Relaxed structures: CuRh2O4

In CuRh2O4, one O atom in 16 was replaced by S, Cl or Se. All runs used one cell of 28 atoms, in which the atoms and the lattice relaxed.

CuRh2O4 (I41/amd), spin-polarized, relaxed in r2SCAN:
{"group": "I4_1/amd", "origin": 2, "cell": {"a": 6.016, "c": 8.503}, "sites": [["Cu", "4b", 0, 0.25, 0.375], ["O", "16h", 0, 0.0221, 0.7609], ["Rh", "8c", 0, 0, 0]]}

CuRh2O4 (I41/amd), spin-polarized, relaxed in PBEsol:
{"group": "I4_1/amd", "origin": 2, "cell": {"a": 5.987, "c": 8.466}, "sites": [["Cu", "4b", 0, 0.25, 0.375], ["O", "16h", 0, 0.0221, 0.761], ["Rh", "8c", 0, 0, 0]]}

S substituting for O in CuRh2O4 (I41/amd), 1 in 16, spin-polarized, relaxed in r2SCAN:
28
Lattice="-3.0785 3.0421 4.328 3.0738 -3.0738 4.347 5.9607 5.9239 -0.026" pbc="T T T"
Cu 2.975 2.991 0.012
O 4.553 5.876 0.935
O 1.343 0.013 0.957
Rh -0.064 1.504 1.109
O 1.293 3.021 1.222
Cu 2.912 5.945 2.144
O 6.149 4.383 3.098
O -0.112 1.65 3.151
Rh 1.42 3.012 3.242
Rh 4.566 2.955 3.208
O -0.132 4.446 3.237
S 2.976 1.448 3.266
Rh -1.594 3.035 3.273
O 3.033 4.351 3.344
O 2.833 7.563 3.345
O 3.075 -1.718 3.406
Cu 5.934 5.905 4.327
O 1.624 2.948 5.284
O 4.401 2.983 5.279
Rh 2.995 4.459 5.382
Rh 2.91 7.465 5.388
Rh 2.997 1.435 5.473
O 1.587 5.943 5.494
O 4.352 6.012 5.521
O 1.615 -0.077 5.592
Cu -0.056 2.745 6.328
O 2.954 4.576 7.427
Rh 4.451 5.924 7.568

S substituting for O in CuRh2O4 (I41/amd), 1 in 16, spin-polarized, relaxed in PBEsol (doubtful):
28
Lattice="-3.0288 3.0202 4.2773 3.0044 -3.0044 4.2489 6.0706 6.062 -0.0061" pbc="T T T"
Cu 3.053 3.082 0.02
O 1.325 -0.025 0.952
O 4.682 6.07 0.981
Rh -0.021 1.505 1.079
Rh 6.047 4.559 1.069
O 1.355 2.991 1.157
Cu 3.03 6.071 2.151
O -0.033 1.69 3.106
O 6.158 4.522 3.092
S 3.04 1.551 3.196
Rh -1.532 3.035 3.229
Rh 1.459 3.085 3.167
Rh 4.613 3.077 3.163
Rh 7.552 3.054 3.197
O -0.118 4.47 3.244
O 2.981 -1.681 3.295
O 3.043 4.425 3.285
O 3.03 7.711 3.31
Cu -0.031 0.041 4.3
O 1.686 3.028 5.197
O 4.416 3.052 5.226
Rh 3.049 4.549 5.31
Rh 3.037 1.507 5.399
O 1.688 6.069 5.405
O 4.398 6.079 5.437
O 1.637 0.02 5.467
Cu 0.017 2.822 6.233
O 3.062 4.696 7.347

Cl substituting for O in CuRh2O4 (I41/amd), 1 in 16, spin-polarized, relaxed in r2SCAN:
28
Lattice="-3.0497 3.1021 4.35 3.0889 -3.0889 4.3684 5.8596 5.9128 0.0376" pbc="T T T"
Cu 2.972 3.093 0.086
O 4.495 5.906 0.997
Rh -0.006 1.536 1.09
Rh 5.889 4.415 1.131
O 4.544 2.897 1.294
O 1.319 3.106 1.263
Cu 2.87 6.026 2.232
O -0.068 1.665 3.128
Cl 2.895 1.267 3.217
O 5.895 1.547 3.204
O 5.989 4.333 3.198
O -0.042 4.484 3.201
Rh 7.441 2.863 3.326
Rh -1.553 3.05 3.254
Rh 4.476 3.024 3.342
Rh 1.418 3.084 3.294
O 2.764 7.62 3.434
O 2.975 4.419 3.463
Cu 0.036 0.069 4.392
O 1.583 2.946 5.332
O -1.677 3.102 5.255
O 4.337 3.057 5.389
Rh 3.01 1.491 5.547
Rh 2.899 4.512 5.509
O 1.676 -0.079 5.594
O 4.254 6.035 5.627
Cu -0.127 2.456 6.195
O 0.086 1.339 7.748

Cl substituting for O in CuRh2O4 (I41/amd), 1 in 16, spin-polarized, relaxed in PBEsol (doubtful):
28
Lattice="-3.0132 3.0325 4.275 3.0207 -3.0207 4.2719 6.0332 6.0525 0.0137" pbc="T T T"
Cu 3.029 3.131 0.072
O 4.662 6.076 1
Rh 0.001 1.533 1.083
Rh 6.008 4.557 1.098
O 1.36 3.049 1.194
O 4.667 3.049 1.211
Cu 3.021 6.093 2.172
Cl 3.034 1.358 3.087
O 0.019 1.691 3.107
O 6.022 1.693 3.128
Rh -1.502 3.025 3.201
Rh 7.527 3.038 3.246
Rh 1.492 3.105 3.218
O -0.005 4.461 3.158
O 6.055 4.473 3.153
Rh 4.571 3.129 3.252
O 3.023 4.453 3.338
O 3.008 7.722 3.333
Cu -0.014 0.103 4.355
O -1.689 3.01 5.195
O 1.687 3.033 5.223
O 4.399 3.078 5.283
Rh 3.044 1.553 5.412
Rh 3.021 4.577 5.372
O 1.678 0.031 5.454
O 4.374 6.091 5.486
Cu -0.015 2.498 6.049
O 0.008 1.314 7.595

Se substituting for O in CuRh2O4 (I41/amd), 1 in 16, spin-polarized, relaxed in r2SCAN:
28
Lattice="-3.0858 3.0331 4.3267 3.0725 -3.0725 4.3452 6.0416 5.9883 -0.0377" pbc="T T T"
Cu 3.002 3.045 0.03
O 1.332 -0.011 0.946
O 4.631 5.957 0.938
Rh -0.052 1.515 1.108
Rh 6.05 4.486 1.059
O 1.311 3.033 1.218
Cu 2.97 6.01 2.15
O 6.212 4.456 3.104
Se 3.022 1.375 3.181
O -0.083 1.679 3.151
Rh 7.592 2.944 3.239
Rh 4.63 3.029 3.213
Rh 1.435 3.067 3.235
Rh -1.593 3.032 3.271
O 3.061 4.393 3.343
O -0.149 4.477 3.27
O 2.906 7.626 3.337
O 3.064 -1.743 3.395
Cu -0.018 0.013 4.367
O 1.677 2.975 5.262
O 4.436 3.019 5.287
Rh 3.036 4.505 5.384
Rh 3.036 1.466 5.499
O 1.636 6.006 5.494
O 4.4 6.054 5.515
O 1.642 -0.046 5.591
Cu -0.023 2.555 6.168
O 3.009 4.633 7.436

Se substituting for O in CuRh2O4 (I41/amd), 1 in 16, spin-polarized, relaxed in PBEsol (doubtful):
28
Lattice="-3.0483 3.0271 4.2959 2.9964 -2.9964 4.2376 6.123 6.1018 -0.015" pbc="T T T"
Cu 3.084 3.13 0.033
O 4.724 6.125 0.991
Rh -0.023 1.518 1.09
Rh 6.077 4.601 1.071
O 1.365 2.998 1.154
Cu 3.064 6.128 2.167
Se 3.067 1.475 3.112
O -0.025 1.729 3.116
O 6.2 4.596 3.103
Rh -1.549 3.044 3.248
Rh 1.449 3.15 3.161
Rh 4.665 3.148 3.165
Rh 7.578 3.1 3.194
O -0.147 4.509 3.293
O 3.061 4.462 3.284
O 3.057 7.758 3.324
Cu -0.048 0.102 4.344
O -1.748 2.99 5.237
O 1.717 3.041 5.173
O 4.436 3.087 5.228
Rh 3.067 4.588 5.313
Rh 3.061 1.538 5.44
O 1.705 6.11 5.422
O 4.411 6.12 5.446
O 1.645 0.059 5.478
Cu 0.021 2.636 6.087
O 3.07 4.745 7.352
O -0.086 1.328 7.588
